Relaxed structures: LiFeP2O7

A uniaxial stress strained LiFeP2O7 along [001]. Positive strain is tensile. The atoms and the rest of the lattice relaxed, so that the only stress is the imposed one.

LiFeP2O7 (P21), spin-polarized, not the ground state, relaxed in PBE (VASP):
{"group": "P2_1", "cell": {"a": 4.923, "b": 8.237, "c": 7.042, "beta": 108.66}, "sites": [["Fe", "2a", 0.2158, 0.0017, 0.7347], ["Li", "2a", 0.17, 0.3563, 0.6547], ["O", "2a", 0.0448, 0.8332, 0.8617], ["O", "2a", 0.1423, 0.2022, 0.8784], ["O", "2a", 0.1889, 0.5393, 0.486], ["O", "2a", 0.2454, 0.8453, 0.5155], ["O", "2a", 0.399, 0.1812, 0.5995], ["O", "2a", 0.4029, 0.1549, 0.2408], ["O", "2a", 0.41, 0.4366, 0.0857], ["P", "2a", 0.2193, 0.2881, 0.0821], ["P", "2a", 0.4003, 0.6813, 0.5271]]}

LiFeP2O7 (P21), -1% uniaxial strain along [001], spin-polarized, not the ground state, relaxed in PBE (VASP):
{"group": "P2_1", "cell": {"a": 4.934, "b": 8.269, "c": 6.972, "beta": 108.45}, "sites": [["Fe", "2a", 0.2169, 0.0018, 0.735], ["Li", "2a", 0.1707, 0.3555, 0.654], ["O", "2a", 0.0412, 0.8343, 0.8594], ["O", "2a", 0.1393, 0.2018, 0.8769], ["O", "2a", 0.187, 0.5402, 0.4875], ["O", "2a", 0.2453, 0.8454, 0.5145], ["O", "2a", 0.4024, 0.1804, 0.602], ["O", "2a", 0.4042, 0.1556, 0.2401], ["O", "2a", 0.4113, 0.4355, 0.0825], ["P", "2a", 0.2203, 0.2885, 0.0817], ["P", "2a", 0.3978, 0.6814, 0.5267]]}

LiFeP2O7 (P21), -2% uniaxial strain along [001], spin-polarized, not the ground state, relaxed in PBE (VASP):
{"group": "P2_1", "cell": {"a": 4.945, "b": 8.302, "c": 6.902, "beta": 108.21}, "sites": [["Fe", "2a", 0.218, 0.0019, 0.7354], ["Li", "2a", 0.1712, 0.3546, 0.653], ["O", "2a", 0.0372, 0.8354, 0.8569], ["O", "2a", 0.1363, 0.2015, 0.8753], ["O", "2a", 0.1849, 0.5411, 0.4894], ["O", "2a", 0.2453, 0.8454, 0.5136], ["O", "2a", 0.4057, 0.1794, 0.6042], ["O", "2a", 0.4058, 0.1563, 0.2392], ["O", "2a", 0.4127, 0.4344, 0.0794], ["P", "2a", 0.2215, 0.2888, 0.0812], ["P", "2a", 0.3953, 0.6814, 0.5264]]}

LiFeP2O7 (P21), -3% uniaxial strain along [001], spin-polarized, not the ground state, relaxed in PBE (VASP):
{"group": "P2_1", "cell": {"a": 4.957, "b": 8.334, "c": 6.831, "beta": 108.03}, "sites": [["Fe", "2a", 0.2194, 0.0019, 0.736], ["Li", "2a", 0.1723, 0.3538, 0.6521], ["O", "2a", 0.0335, 0.8365, 0.8547], ["O", "2a", 0.133, 0.2008, 0.8738], ["O", "2a", 0.1826, 0.5423, 0.4912], ["O", "2a", 0.2453, 0.8457, 0.5127], ["O", "2a", 0.4069, 0.157, 0.2388], ["O", "2a", 0.4101, 0.1787, 0.6074], ["O", "2a", 0.4139, 0.433, 0.0755], ["P", "2a", 0.2224, 0.289, 0.0806], ["P", "2a", 0.3926, 0.6815, 0.5258]]}

LiFeP2O7 (P21), -3% uniaxial strain along [001], other dimensions held, spin-polarized, not the ground state, relaxed in PBE (VASP):
{"group": "P2_1", "cell": {"a": 4.908, "b": 8.236, "c": 6.831, "beta": 108.15}, "sites": [["Fe", "2a", 0.222, 0.002, 0.7363], ["Li", "2a", 0.1716, 0.3575, 0.658], ["O", "2a", 0.0468, 0.831, 0.856], ["O", "2a", 0.1278, 0.1992, 0.8739], ["O", "2a", 0.1848, 0.5404, 0.4884], ["O", "2a", 0.2464, 0.8476, 0.5108], ["O", "2a", 0.4024, 0.436, 0.0763], ["O", "2a", 0.4043, 0.1556, 0.2396], ["O", "2a", 0.4052, 0.1811, 0.6079], ["P", "2a", 0.2146, 0.2878, 0.0809], ["P", "2a", 0.3952, 0.6819, 0.5246]]}
